Relaxed structures: CdZnGe2O6

One point defect at a time was put into CdZnGe2O6: Cd-on-Zn antisite; Cd vacancy; Ge vacancy (site 1 of 2). The perfect cell has 40 atoms. Its lattice was held, and the atoms relaxed.

CdZnGe2O6 (R3), relaxed in PBE (GPAW):
{"group": "R3", "cell": {"a": 5.125, "c": 14.646}, "sites": [["Cd", "3a", 0, 0, 0.6304], ["Ge", "3a", 0, 0, 0.1585], ["Ge", "3a", 0, 0, 0.8408], ["O", "9b", 0.0115, 0.6426, 0.4259], ["O", "9b", 0.0682, 0.3463, 0.9065], ["Zn", "3a", 0, 0, 0.3733]]}

A neutral Cd-on-Zn antisite in CdZnGe2O6 (R3), 40-atom cell, relaxed in PBE (GPAW):
{"group": "R3", "cell": {"a": 10.25, "c": 14.646}, "sites": [["Cd", "3a", 0, 0, 0.3685], ["Cd", "3a", 0, 0, 0.6355], ["Cd", "9b", 0.1684, 0.8307, 0.7029], ["Ge", "3a", 0, 0, 0.159], ["Ge", "3a", 0, 0, 0.8462], ["Ge", "9b", 0.0013, 0.4993, 0.8399], ["Ge", "9b", 0.1662, 0.3334, 0.4924], ["O", "9b", 0.0041, 0.6853, 0.5744], ["O", "9b", 0.0062, 0.196, 0.5729], ["O", "9b", 0.0104, 0.1591, 0.2392], ["O", "9b", 0.0335, 0.3616, 0.0904], ["O", "9b", 0.0361, 0.863, 0.0923], ["O", "9b", 0.1399, 0.6732, 0.0939], ["O", "9b", 0.1598, 0.1364, 0.764], ["O", "9b", 0.1715, 0.0169, 0.9088], ["Zn", "9b", 0.1668, 0.8322, 0.9592]]}

A neutral Cd vacancy in CdZnGe2O6 (R3), 40-atom cell, relaxed in PBE (GPAW) (doubtful):
{"group": "R3", "cell": {"a": 10.25, "c": 14.646}, "sites": [["Cd", "9b", 0.1677, 0.3441, 0.696], ["Ge", "3a", 0, 0, 0.1632], ["Ge", "3a", 0, 0, 0.8404], ["Ge", "9b", 0.1656, 0.8299, 0.4894], ["Ge", "9b", 0.1673, 0.3355, 0.1757], ["O", "9b", 0.0028, 0.6812, 0.5754], ["O", "9b", 0.0091, 0.1867, 0.5737], ["O", "9b", 0.0206, 0.1647, 0.2397], ["O", "9b", 0.0313, 0.8595, 0.0951], ["O", "9b", 0.0361, 0.3628, 0.0907], ["O", "9b", 0.1433, 0.6744, 0.0959], ["O", "9b", 0.1587, 0.1389, 0.7563], ["O", "9b", 0.1751, 0.0192, 0.9017], ["Zn", "3a", 0, 0, 0.6242], ["Zn", "9b", 0.1795, 0.7884, 0.9781]]}

A neutral Ge vacancy (site 1 of 2) in CdZnGe2O6 (R3), 40-atom cell, spin-polarized, relaxed in PBE (GPAW):
{"group": "R3", "cell": {"a": 10.25, "c": 14.646}, "sites": [["Cd", "3a", 0, 0, 0.3372], ["Cd", "9b", 0.1656, 0.3447, 0.7086], ["Ge", "3a", 0, 0, 0.8416], ["Ge", "9b", 0.1582, 0.8232, 0.4964], ["Ge", "9b", 0.1588, 0.3396, 0.1785], ["O", "9b", 0.009, 0.3071, 0.4332], ["O", "9b", 0.0106, 0.1814, 0.2438], ["O", "9b", 0.015, 0.1849, 0.5782], ["O", "9b", 0.0169, 0.6707, 0.2379], ["O", "9b", 0.0631, 0.838, 0.0755], ["O", "9b", 0.1539, 0.6748, 0.0963], ["O", "9b", 0.1584, 0.1404, 0.7619], ["O", "9b", 0.1724, 0.0294, 0.9102], ["Zn", "3a", 0, 0, 0.6342], ["Zn", "9b", 0.009, 0.5045, 0.6221]]}
